Crystal record: MgGe2S2Se (I4/mmm)

MgGe2S2Se was derived from MgPb2S2Se (I4/mmm; itself made from PbS by substitution) by replacing Pb by Ge.

We optimised the atoms and lattice with plane-wave HSE06 in VASP, keeping the symmetry. For comparison we relaxed it with r2SCAN (VASP) and the machine-learned potential PET-OMAD-S.

Computing times, on virtual CPUs of a shared Intel Xeon server
Method | k-points | One run
HSE06 (VASP) | 3×3×3 | 4 min on 1 CPU
r2SCAN (VASP) | 6×6×6 | 1.7 min on 1 CPU
MGGAC (VASP) | 6×6×6 | 3.3 min on 1 CPU
HSE06+BSE (VASP) | 7×7×7 | 15 min on 16 CPUs
PET-OMAD-S | n/a | under 1 s on 1 CPU
One run is the wall time to compute the 6-atom cell from scratch, at fixed geometry with those k-points, plus any analysis of its bands, orbitals and charges, which differs between methods. Semilocal runs correct the energies, forces and stresses of HSE06 (VASP) for a coarse k-mesh, and a single run's time leaves them out. The time of a method with +BSE in its name includes its semilocal bands and screening, but not the run whose gap it borrows.

A machine-learned potential finds that this structure, once disturbed, distorts and gains at least 21 meV per atom. The formation energy's elemental references include the S8 molecule. Optical values are for the mean permittivity over polarisations, from direct transitions, broadened by 0.1 eV or more, and lack excitons, local fields and phonons. They have a k-mesh of their own (12×12×12), which can leave them a few per cent off. For HSE06 they come from its own bands, often on a coarser mesh. The onset of absorption is not the band gap. In tests on known crystals, it was typically 23% too low in PBEsol and 8% too low in r2SCAN, but 9% too high with the hybrid HSE06. The HSE06 k-mesh is coarse, which can put its gap about 0.1 eV off.

Band gap (eV): HSE06 gives 0.87, r2SCAN gives 0.67
Formation energy (eV/atom): HSE06 gives −0.547, r2SCAN gives −0.587, PET-OMAD-S gives −0.613
Volume per atom (Å³): HSE06 gives 19.87, r2SCAN gives 19.94, PET-OMAD-S gives 19.47
Onset of strong absorption (10 per μm), in eV: HSE06 gives 1.54, r2SCAN gives 1.12
Reflectance at 589 nm (%): HSE06 gives 51.0, r2SCAN gives 49.9
Refractive index at 589 nm: HSE06 gives 4.82, r2SCAN gives 4.62

In HSE06 the gap is nearly direct. PBEsol in the program VASP disagrees on the band gap, giving 0.40 eV.

At 0 K, PBEsol in the program VASP finds it unstable, with imaginary vibration at the zone centre (down to 89i cm⁻¹).

data_MgGe2S2Se
_symmetry_space_group_name_H-M 'I4/mmm'
_symmetry_Int_Tables_number 139
_cell_length_a 3.825
_cell_length_b 3.825
_cell_length_c 16.294
_cell_angle_alpha 90
_cell_angle_beta 90
_cell_angle_gamma 90
loop_
_atom_site_label
_atom_site_fract_x
_atom_site_fract_y
_atom_site_fract_z
Mg1 0 0 0.5
S1 0 0 0.3367
Se1 0 0 0
Ge1 0 0 0.1682

Mg has 2 S at 2.66 and 4 Se at 2.70 Å; Ge has 5 S at 2.71 to 2.74 and 1 Se at 2.74 Å.